Relaxed structures: Cu6SbAsS8

Biaxial strain was applied to Cu6SbAsS8 in the (100) plane. Positive strain is tensile. Indices refer to the conventional cell of the ordered crystal (Pm). The atoms and the rest of the lattice relaxed, so that the only stress is the imposed one.

Cu6SbAsS8 (Pm), -2.4% biaxial strain in the (100) plane, relaxed in PBE (VASP):
{"group": "Pm", "cell": {"a": 6.349, "b": 7.375, "c": 6.392, "beta": 90.13}, "sites": [["As", "1b", 0.5007, 0.5, 0.1675], ["Cu", "1a", 0.5062, 0, 0.1682], ["Cu", "1b", 0.0106, 0.5, 0.8435], ["Cu", "2c", 0.0131, 0.257, 0.3261], ["Cu", "2c", 0.5097, 0.2551, 0.6671], ["S", "1a", 0.3926, 0, 0.8278], ["S", "1a", 0.867, 0, 0.1856], ["S", "1b", 0.3685, 0.5, 0.8376], ["S", "1b", 0.8634, 0.5, 0.1674], ["S", "2c", 0.3709, 0.2501, 0.3368], ["S", "2c", 0.8687, 0.2653, 0.6546], ["Sb", "1a", 0.0058, 0, 0.8334]]}

Cu6SbAsS8 (Pm), -1.2% biaxial strain in the (100) plane, relaxed in PBE (VASP):
{"group": "Pm", "cell": {"a": 6.299, "b": 7.466, "c": 6.47, "beta": 90.11}, "sites": [["As", "1b", 0.5007, 0.5, 0.1679], ["Cu", "1a", 0.504, 0, 0.1681], ["Cu", "1b", 0.0081, 0.5, 0.8427], ["Cu", "2c", 0.0101, 0.2566, 0.3268], ["Cu", "2c", 0.5067, 0.2553, 0.6669], ["S", "1a", 0.3945, 0, 0.8277], ["S", "1a", 0.8696, 0, 0.1844], ["S", "1b", 0.3708, 0.5, 0.8387], ["S", "1b", 0.8668, 0.5, 0.1675], ["S", "2c", 0.3728, 0.2505, 0.3365], ["S", "2c", 0.8707, 0.2649, 0.6549], ["Sb", "1a", 0.0046, 0, 0.8328]]}

Cu6SbAsS8 (Pm), +1.2% biaxial strain in the (100) plane, relaxed in PBE (VASP):
{"group": "Pm", "cell": {"a": 6.209, "b": 7.647, "c": 6.627, "beta": 90.09}, "sites": [["As", "1b", 0.4998, 0.5, 0.1682], ["Cu", "1a", 0.5004, 0, 0.1676], ["Cu", "1b", 0.0036, 0.5, 0.8415], ["Cu", "2c", 0.0054, 0.2561, 0.3277], ["Cu", "2c", 0.5021, 0.2552, 0.6666], ["S", "1a", 0.397, 0, 0.8273], ["S", "1a", 0.8741, 0, 0.1834], ["S", "1b", 0.3748, 0.5, 0.8398], ["S", "1b", 0.8721, 0.5, 0.1679], ["S", "2c", 0.3764, 0.2511, 0.3362], ["S", "2c", 0.8746, 0.2645, 0.6554], ["Sb", "1a", 0.001, 0, 0.8324]]}

Cu6SbAsS8 (Pm), +2.4% biaxial strain in the (100) plane, relaxed in PBE (VASP):
{"group": "Pm", "cell": {"a": 6.167, "b": 7.738, "c": 6.706, "beta": 90.07}, "sites": [["As", "1b", 0.499, 0.5, 0.1685], ["Cu", "1a", 0.4994, 0, 0.1677], ["Cu", "1b", 0.0015, 0.5, 0.8405], ["Cu", "2c", 0.0035, 0.256, 0.3277], ["Cu", "2c", 0.5002, 0.2553, 0.6668], ["S", "1a", 0.3979, 0, 0.8275], ["S", "1a", 0.8763, 0, 0.1831], ["S", "1b", 0.3764, 0.5, 0.8404], ["S", "1b", 0.874, 0.5, 0.1678], ["S", "2c", 0.3781, 0.2514, 0.3363], ["S", "2c", 0.8764, 0.2644, 0.6554], ["Sb", "1a", 0.999, 0, 0.8321]]}

Cu6SbAsS8 (Pm), +2.4% biaxial strain in the (100) plane, other dimensions held, relaxed in PBE (VASP):
{"group": "Pm", "cell": {"a": 6.253, "b": 7.738, "c": 6.706, "beta": 90.11}, "sites": [["As", "1b", 0.4999, 0.5, 0.1683], ["Cu", "1a", 0.5008, 0, 0.1683], ["Cu", "1b", 0.0032, 0.5, 0.8401], ["Cu", "2c", 0.0045, 0.2564, 0.328], ["Cu", "2c", 0.5013, 0.2548, 0.6665], ["S", "1a", 0.3964, 0, 0.8278], ["S", "1a", 0.8752, 0, 0.1823], ["S", "1b", 0.3755, 0.5, 0.8404], ["S", "1b", 0.8727, 0.5, 0.1675], ["S", "2c", 0.3768, 0.2515, 0.3361], ["S", "2c", 0.875, 0.2638, 0.6558], ["Sb", "1a", 0.0007, 0, 0.8322]]}
